Relaxed structures: Cu2HgSiTe4

In Cu2HgSiTe4, one Cu atom in 8 was replaced by Mo or Bi. All runs used one cell of 32 atoms, in which the atoms and the lattice relaxed.

Mo substituting for Cu in Cu2HgSiTe4 (I-42m), 1 in 8, relaxed in r2SCAN:
{"group": "I-4", "cell": {"a": 8.778, "c": 23.661}, "sites": [["Cu", "2a", 0, 0, 0], ["Cu", "2b", 0, 0, 0.5], ["Cu", "2c", 0, 0.5, 0.25], ["Cu", "4e", 0, 0, 0.253], ["Cu", "4f", 0, 0.5, 0.5004], ["Hg", "8g", 0.2428, 0.7513, 0.378], ["Mo", "2d", 0, 0.5, 0.75], ["Si", "8g", 0.2482, 0.2503, 0.376], ["Te", "8g", 0.0157, 0.246, 0.8077], ["Te", "8g", 0.021, 0.7497, 0.0566], ["Te", "8g", 0.0223, 0.7501, 0.5567], ["Te", "8g", 0.0225, 0.2513, 0.3074]]}

Mo substituting for Cu in Cu2HgSiTe4 (I-42m), 1 in 8, relaxed in PBEsol:
{"group": "I-4", "cell": {"a": 8.691, "c": 23.506}, "sites": [["Cu", "2a", 0, 0, 0], ["Cu", "2b", 0, 0, 0.5], ["Cu", "2c", 0, 0.5, 0.25], ["Cu", "4e", 0, 0, 0.2528], ["Cu", "4f", 0, 0.5, 0.5006], ["Hg", "8g", 0.2418, 0.7516, 0.3778], ["Mo", "2d", 0, 0.5, 0.75], ["Si", "8g", 0.2489, 0.2508, 0.376], ["Te", "8g", 0.0127, 0.2462, 0.8072], ["Te", "8g", 0.0186, 0.7495, 0.0559], ["Te", "8g", 0.0205, 0.7502, 0.5562], ["Te", "8g", 0.0213, 0.2514, 0.3066]]}

Mo substituting for Cu in Cu2HgSiTe4 (I-42m), 1 in 8, relaxed in HSE06:
{"group": "I-4", "cell": {"a": 8.793, "c": 23.731}, "sites": [["Cu", "2a", 0, 0, 0], ["Cu", "2b", 0, 0, 0.5], ["Cu", "2c", 0, 0.5, 0.25], ["Cu", "4e", 0, 0, 0.2533], ["Cu", "4f", 0, 0.5, 0.0004], ["Hg", "8g", 0.2429, 0.7512, 0.3778], ["Mo", "2d", 0, 0.5, 0.75], ["Si", "8g", 0.2488, 0.2492, 0.376], ["Te", "8g", 0.0174, 0.2467, 0.8086], ["Te", "8g", 0.0223, 0.7504, 0.0581], ["Te", "8g", 0.0225, 0.7496, 0.5577], ["Te", "8g", 0.0238, 0.2514, 0.3087]]}

Bi substituting for Cu in Cu2HgSiTe4 (I-42m), 1 in 8, relaxed in r2SCAN:
{"group": "I-4", "cell": {"a": 9.024, "c": 23.155}, "sites": [["Bi", "2d", 0, 0.5, 0.75], ["Cu", "2a", 0, 0, 0], ["Cu", "2b", 0, 0, 0.5], ["Cu", "2c", 0, 0.5, 0.25], ["Cu", "4e", 0, 0, 0.2564], ["Cu", "4f", 0, 0.5, 0.5037], ["Hg", "8g", 0.2198, 0.7473, 0.3866], ["Si", "8g", 0.2455, 0.2544, 0.377], ["Te", "8g", 0.0146, 0.2134, 0.8187], ["Te", "8g", 0.0262, 0.7515, 0.5574], ["Te", "8g", 0.0264, 0.7463, 0.0531], ["Te", "8g", 0.0268, 0.2531, 0.3066]]}

Bi substituting for Cu in Cu2HgSiTe4 (I-42m), 1 in 8, relaxed in PBEsol:
{"group": "I-4", "cell": {"a": 8.882, "c": 23.222}, "sites": [["Bi", "2d", 0, 0.5, 0.75], ["Cu", "2a", 0, 0, 0], ["Cu", "2b", 0, 0, 0.5], ["Cu", "2c", 0, 0.5, 0.25], ["Cu", "4e", 0, 0, 0.2584], ["Cu", "4f", 0, 0.5, 0.5036], ["Hg", "8g", 0.23, 0.7478, 0.3824], ["Si", "8g", 0.2441, 0.2544, 0.378], ["Te", "8g", 0.014, 0.2098, 0.8178], ["Te", "8g", 0.0215, 0.7518, 0.5567], ["Te", "8g", 0.0217, 0.7464, 0.0527], ["Te", "8g", 0.0224, 0.2544, 0.307]]}

Bi substituting for Cu in Cu2HgSiTe4 (I-42m), 1 in 8, relaxed in HSE06:
{"group": "I-4", "cell": {"a": 9.015, "c": 23.378}, "sites": [["Bi", "2d", 0, 0.5, 0.75], ["Cu", "2a", 0, 0, 0], ["Cu", "2b", 0, 0, 0.5], ["Cu", "2c", 0, 0.5, 0.25], ["Cu", "4e", 0, 0, 0.2573], ["Cu", "4f", 0, 0.5, 0.5032], ["Hg", "8g", 0.222, 0.7482, 0.3861], ["Si", "8g", 0.2454, 0.2544, 0.3771], ["Te", "8g", 0.0163, 0.2155, 0.8188], ["Te", "8g", 0.0264, 0.7468, 0.0545], ["Te", "8g", 0.0269, 0.7511, 0.5583], ["Te", "8g", 0.0273, 0.2535, 0.3081]]}
